Relaxed structures: MgSiN2

Biaxial strain was applied to MgSiN2 in the (0001) plane. Positive strain is tensile. Indices refer to the conventional cell of the ordered crystal (P3m1). The atoms and the rest of the lattice relaxed, so that the only stress is the imposed one.

MgSiN2 (P3m1), relaxed in RPBE (VASP):
{"group": "P3m1", "cell": {"a": 3.129, "c": 5.336}, "sites": [["Mg", "1a", 0, 0, 0.4888], ["N", "1a", 0, 0, 0.9016], ["N", "1c", "2/3", "1/3", 0.3395], ["Si", "1c", "2/3", "1/3", 0.03]]}

MgSiN2 (P3m1), +0.5% biaxial strain in the (0001) plane, relaxed in PBE (Quantum ESPRESSO):
{"group": "P3m1", "cell": {"a": 3.124, "c": 5.294}, "sites": [["Mg", "1a", 0, 0, 0.489], ["N", "1a", 0, 0, 0.9019], ["N", "1c", "2/3", "1/3", 0.3402], ["Si", "1c", "2/3", "1/3", 0.029]]}

MgSiN2 (P3m1), +0.5% biaxial strain in the (0001) plane, relaxed in RPBE (VASP):
{"group": "P3m1", "cell": {"a": 3.145, "c": 5.326}, "sites": [["Mg", "1a", 0, 0, 0.488], ["N", "1a", 0, 0, 0.9019], ["N", "1c", "2/3", "1/3", 0.3402], ["Si", "1c", "2/3", "1/3", 0.0299]]}

MgSiN2 (P3m1), +1% biaxial strain in the (0001) plane, relaxed in PBE (Quantum ESPRESSO):
{"group": "P3m1", "cell": {"a": 3.14, "c": 5.283}, "sites": [["Mg", "1a", 0, 0, 0.4882], ["N", "1a", 0, 0, 0.9021], ["N", "1c", "2/3", "1/3", 0.3409], ["Si", "1c", "2/3", "1/3", 0.0288]]}

MgSiN2 (P3m1), +1% biaxial strain in the (0001) plane, relaxed in RPBE (VASP):
{"group": "P3m1", "cell": {"a": 3.161, "c": 5.315}, "sites": [["Mg", "1a", 0, 0, 0.4873], ["N", "1a", 0, 0, 0.9021], ["N", "1c", "2/3", "1/3", 0.3409], ["Si", "1c", "2/3", "1/3", 0.0297]]}

MgSiN2 (P3m1), +1.5% biaxial strain in the (0001) plane, relaxed in PBE (Quantum ESPRESSO):
{"group": "P3m1", "cell": {"a": 3.155, "c": 5.272}, "sites": [["Mg", "1a", 0, 0, 0.4874], ["N", "1a", 0, 0, 0.9024], ["N", "1c", "2/3", "1/3", 0.3416], ["Si", "1c", "2/3", "1/3", 0.0286]]}

MgSiN2 (P3m1), +1.5% biaxial strain in the (0001) plane, relaxed in RPBE (VASP):
{"group": "P3m1", "cell": {"a": 3.176, "c": 5.304}, "sites": [["Mg", "1a", 0, 0, 0.4865], ["N", "1a", 0, 0, 0.9023], ["N", "1c", "2/3", "1/3", 0.3416], ["Si", "1c", "2/3", "1/3", 0.0295]]}

MgSiN2 (P3m1), +1.5% biaxial strain in the (0001) plane, other dimensions held, relaxed in PBE (Quantum ESPRESSO):
{"group": "P3m1", "cell": {"a": 3.155, "c": 5.305}, "sites": [["Mg", "1a", 0, 0, 0.4873], ["N", "1a", 0, 0, 0.9028], ["N", "1c", "2/3", "1/3", 0.3407], ["Si", "1c", "2/3", "1/3", 0.0293]]}

MgSiN2 (P3m1), +1.5% biaxial strain in the (0001) plane, other dimensions held, relaxed in RPBE (VASP):
{"group": "P3m1", "cell": {"a": 3.176, "c": 5.336}, "sites": [["Mg", "1a", 0, 0, 0.4863], ["N", "1a", 0, 0, 0.9027], ["N", "1c", "2/3", "1/3", 0.3408], ["Si", "1c", "2/3", "1/3", 0.0302]]}
